Tetragonal LaBiO2S from first principles

This crystal was modelled from LaBiO2Te (I4mm) by replacing Te by S.

Our DFT code relaxed the cell in r2SCAN, with our DFT code's soft PAW datasets, plane waves to 500 eV, Gaussian smearing of 0.02 eV. That geometry also served for the hybrid HSE06 (VASP). A copy was also relaxed with PBEsol (our DFT code).

Computing times, on virtual CPUs of a shared AMD EPYC server
Method | k-points | One run
r2SCAN (our DFT code) | 6×6×6 | 31 s on 1 CPU
PBEsol (our DFT code) | 6×6×6 | 16 s on 1 CPU
r2SCAN (our DFT code, second run) | 6×6×6 | 22 s on 1 CPU
SCAN+rVV10 (VASP) | 6×6×6 | not given
B3PW91 (VASP) | 3×3×3 | not given
HSE06 (VASP) | 3×3×3 | not given
RPA@r2SCAN (VASP) | n/a | not given
One run is the wall time to compute the 5-atom cell from scratch, at fixed geometry with those k-points, plus any analysis of its bands, orbitals and charges, which differs between methods. The RPA's time for a cell covers about twenty starts of its program, on the primitive cell and several k-meshes, which count as one run.

Spin-orbit coupling is left out of the properties listed below, though the crystal holds Bi. The formation energy's elemental references include the S8 molecule.

The crystal is tetragonal, I4mm (No. 107), with a = 3.902 Å, c = 12.314 Å. Its sites are O 4b (0, 1/2, 0.0997); S 2a (0, 0, 0.3637); La 2a (0, 0, 0.9806); Bi 2a (0, 0, 0.6891). La has 4 O at 2.44 and 4 S at 3.11 Å; Bi has 4 O at 2.24 Å.

At 0 K, r2SCAN finds no imaginary vibration at the zone centre, though the machine-learned potential MACE-MPA-0+D3(BJ) finds it unstable against strain. The RPA's numerical error is about 5 meV per atom in a crystal with a clear gap and 15 in one without, or at times three times that, so it doesn't resolve smaller differences. In RPA@r2SCAN (VASP), at the r2SCAN geometry, this crystal's formation energy from the elements is −2.227 eV/atom.

Property | r2SCAN | HSE06 | PBEsol
Band gap (eV) | 2.23 | 2.74 | 1.90
Formation energy (eV/atom) | −2.243 | n/a | −2.090
Volume per atom (Å³) | 18.75 | n/a | 18.11
Mean static permittivity | 32.5 | n/a | 35.9
Bulk modulus (GPa) | n/a | n/a | 78
Harmonic-mean electron mass (m_e) | 0.364 | n/a | 0.310

In r2SCAN the gap is indirect; the valence edge is mainly S p; the conduction edge is mainly Bi p.